Trigonal La2Se2S from first principles

La2Se2S was derived from La2O2S (P-3m1) by replacing O by Se.

r2SCAN: meta-GGA DFT (VASP), gave the structure
HSE06@PBE: hybrid DFT (GPAW), at the r2SCAN geometry
PBEsol: plane-wave DFT (VASP), relaxed for itself

Computing times, on virtual CPUs of a shared Intel Xeon server
Method | k-points | One run
r2SCAN (VASP) | 6×6×3 | not given
PBEsol (VASP) | 6×6×3 | not given
HSE06@PBE (GPAW) | 4×4×2 | 2.5 min on 2 CPUs
One run is the wall time to compute the 5-atom cell from scratch, at fixed geometry with those k-points, plus any analysis of its bands, orbitals and charges, which differs between methods.

The cell's proportions changed by 25% as it relaxed. The formation energy's elemental references include the S8 molecule.

The crystal is trigonal (P-3m1). Its primitive cell in POSCAR format:
La2Se2S
1.0
4.8215 0 0
-2.4108 4.1756 0
0 0 7.1768
Se S La
2 1 2
Direct
0.6667 0.3333 0.1546
0.3333 0.6667 0.8454
0 0 0.5
0.6667 0.3333 0.7263
0.3333 0.6667 0.2737

La has 3 S at 3.22 and 4 Se at 2.91 to 3.07 Å.

At 0 K, PBEsol finds it unstable, with imaginary vibration in a supercell of 20 atoms (down to 33i cm⁻¹), though PBEsol in the program Quantum ESPRESSO finds no imaginary vibration at the zone centre.

Property | r2SCAN | HSE06@PBE | PBEsol
Band gap (eV) | 2.16 | 2.76 | 1.50
Formation energy (eV/atom) | −2.275 | n/a | −1.962
Volume per atom (Å³) | 28.90 | n/a | 27.19
Mean static permittivity | n/a | n/a | 26.5
Bulk modulus (GPa) | n/a | n/a | 58
Harmonic-mean electron mass (m_e) | 0.593 | n/a | 0.392

In r2SCAN the valence edge is mainly Se p and S p; the conduction edge is mainly La d. r2SCAN in the program GPAW has no result, as it didn't converge within the allowed steps. r2SCAN+D3(BJ) in the program GPAW has no result, as it didn't converge within the allowed steps.